Relaxed structures: InAl5P4Sb2

In InAl5P4Sb2, one Sb atom in 6 (next to 1 Al and 3 In) was replaced by Ge, Se or Te. All runs used one cell of 36 atoms, in which the atoms and the lattice relaxed.

InAl5P4Sb2 (P3m1), relaxed in PBEsol:
{"group": "P3m1", "cell": {"a": 4.043, "c": 20.146}, "sites": [["Al", "1a", 0, 0, 0.0035], ["Al", "1a", 0, 0, 0.4928], ["Al", "1b", "1/3", "2/3", 0.3401], ["Al", "1b", "1/3", "2/3", 0.8512], ["Al", "1c", "2/3", "1/3", 0.1554], ["In", "1c", "2/3", "1/3", 0.6526], ["P", "1a", 0, 0, 0.3751], ["P", "1a", 0, 0, 0.8853], ["P", "1c", "2/3", "1/3", 0.0379], ["P", "1c", "2/3", "1/3", 0.5274], ["Sb", "1b", "1/3", "2/3", 0.2088], ["Sb", "1b", "1/3", "2/3", 0.7198]]}

Ge substituting for Sb (next to 1 Al and 3 In) in InAl5P4Sb2 (P3m1), 1 in 6, relaxed in r2SCAN:
{"group": "P31m", "cell": {"a": 6.979, "c": 20.198}, "sites": [["Al", "1a", 0, 0, 0.3403], ["Al", "1a", 0, 0, 0.845], ["Al", "2b", "1/3", "2/3", 0.3401], ["Al", "2b", "1/3", "2/3", 0.85], ["Al", "3c", 0, 0.3326, 0.002], ["Al", "3c", 0, 0.333, 0.4937], ["Al", "3c", 0, 0.6666, 0.1551], ["Ge", "1a", 0, 0, 0.7222], ["In", "3c", 0, 0.6915, 0.6549], ["P", "3c", 0, 0.3321, 0.8843], ["P", "3c", 0, 0.3337, 0.3759], ["P", "3c", 0, 0.6663, 0.0378], ["P", "3c", 0, 0.6671, 0.5291], ["Sb", "1a", 0, 0, 0.2089], ["Sb", "2b", "1/3", "2/3", 0.2089], ["Sb", "2b", "1/3", "2/3", 0.7185]]}

Ge substituting for Sb (next to 1 Al and 3 In) in InAl5P4Sb2 (P3m1), 1 in 6, relaxed in PBEsol:
{"group": "P31m", "cell": {"a": 6.958, "c": 20.152}, "sites": [["Al", "1a", 0, 0, 0.1546], ["Al", "1a", 0, 0, 0.6594], ["Al", "2b", "1/3", "2/3", 0.1501], ["Al", "2b", "1/3", "2/3", 0.6596], ["Al", "3c", 0, 0.3334, 0.845], ["Al", "3c", 0, 0.6672, 0.5061], ["Al", "3c", 0, 0.6674, 0.9979], ["Ge", "1a", 0, 0, 0.2776], ["In", "3c", 0, 0.3081, 0.3455], ["P", "3c", 0, 0.3331, 0.4709], ["P", "3c", 0, 0.3337, 0.9625], ["P", "3c", 0, 0.6663, 0.624], ["P", "3c", 0, 0.668, 0.1159], ["Sb", "1a", 0, 0, 0.7907], ["Sb", "2b", "1/3", "2/3", 0.2817], ["Sb", "2b", "1/3", "2/3", 0.7908]]}

Se substituting for Sb (next to 1 Al and 3 In) in InAl5P4Sb2 (P3m1), 1 in 6, relaxed in r2SCAN:
{"group": "P31m", "cell": {"a": 6.979, "c": 20.201}, "sites": [["Al", "1a", 0, 0, 0.149], ["Al", "1a", 0, 0, 0.6605], ["Al", "2b", "1/3", "2/3", 0.1488], ["Al", "2b", "1/3", "2/3", 0.6605], ["Al", "3c", 0, 0.3335, 0.8453], ["Al", "3c", 0, 0.6659, 0.5074], ["Al", "3c", 0, 0.668, 0.9974], ["In", "3c", 0, 0.3207, 0.3459], ["P", "3c", 0, 0.3306, 0.4719], ["P", "3c", 0, 0.334, 0.9627], ["P", "3c", 0, 0.6662, 0.6247], ["P", "3c", 0, 0.6678, 0.1158], ["Sb", "1a", 0, 0, 0.7917], ["Sb", "2b", "1/3", "2/3", 0.2804], ["Sb", "2b", "1/3", "2/3", 0.7916], ["Se", "1a", 0, 0, 0.273]]}

Se substituting for Sb (next to 1 Al and 3 In) in InAl5P4Sb2 (P3m1), 1 in 6, relaxed in PBEsol:
{"group": "P31m", "cell": {"a": 6.966, "c": 20.092}, "sites": [["Al", "1a", 0, 0, 0.1496], ["Al", "1a", 0, 0, 0.6599], ["Al", "2b", "1/3", "2/3", 0.1479], ["Al", "2b", "1/3", "2/3", 0.6601], ["Al", "3c", 0, 0.3336, 0.8456], ["Al", "3c", 0, 0.6654, 0.5069], ["Al", "3c", 0, 0.6686, 0.9975], ["In", "3c", 0, 0.3231, 0.346], ["P", "3c", 0, 0.3302, 0.4716], ["P", "3c", 0, 0.3344, 0.9634], ["P", "3c", 0, 0.6661, 0.6245], ["P", "3c", 0, 0.6684, 0.1164], ["Sb", "1a", 0, 0, 0.7915], ["Sb", "2b", "1/3", "2/3", 0.2798], ["Sb", "2b", "1/3", "2/3", 0.7914], ["Se", "1a", 0, 0, 0.2753]]}

Te substituting for Sb (next to 1 Al and 3 In) in InAl5P4Sb2 (P3m1), 1 in 6, relaxed in r2SCAN:
{"group": "P31m", "cell": {"a": 7.008, "c": 20.258}, "sites": [["Al", "1a", 0, 0, 0.3391], ["Al", "1a", 0, 0, 0.8571], ["Al", "2b", "1/3", "2/3", 0.3389], ["Al", "2b", "1/3", "2/3", 0.8529], ["Al", "3c", 0, 0.3332, 0.0041], ["Al", "3c", 0, 0.3342, 0.4912], ["Al", "3c", 0, 0.6667, 0.1552], ["In", "3c", 0, 0.6587, 0.6512], ["P", "3c", 0, 0.3336, 0.3744], ["P", "3c", 0, 0.3339, 0.886], ["P", "3c", 0, 0.6666, 0.0382], ["P", "3c", 0, 0.6684, 0.5263], ["Sb", "1a", 0, 0, 0.2083], ["Sb", "2b", "1/3", "2/3", 0.2082], ["Sb", "2b", "1/3", "2/3", 0.721], ["Te", "1a", 0, 0, 0.7236]]}

Te substituting for Sb (next to 1 Al and 3 In) in InAl5P4Sb2 (P3m1), 1 in 6, relaxed in PBEsol:
{"group": "P31m", "cell": {"a": 6.993, "c": 20.16}, "sites": [["Al", "1a", 0, 0, 0.3396], ["Al", "1a", 0, 0, 0.8577], ["Al", "2b", "1/3", "2/3", 0.3394], ["Al", "2b", "1/3", "2/3", 0.8533], ["Al", "3c", 0, 0.3331, 0.0041], ["Al", "3c", 0, 0.3344, 0.4916], ["Al", "3c", 0, 0.6667, 0.1549], ["In", "3c", 0, 0.659, 0.6512], ["P", "3c", 0, 0.3336, 0.3744], ["P", "3c", 0, 0.3342, 0.8855], ["P", "3c", 0, 0.6666, 0.0375], ["P", "3c", 0, 0.6686, 0.5264], ["Sb", "1a", 0, 0, 0.2085], ["Sb", "2b", "1/3", "2/3", 0.2084], ["Sb", "2b", "1/3", "2/3", 0.721], ["Te", "1a", 0, 0, 0.7236]]}
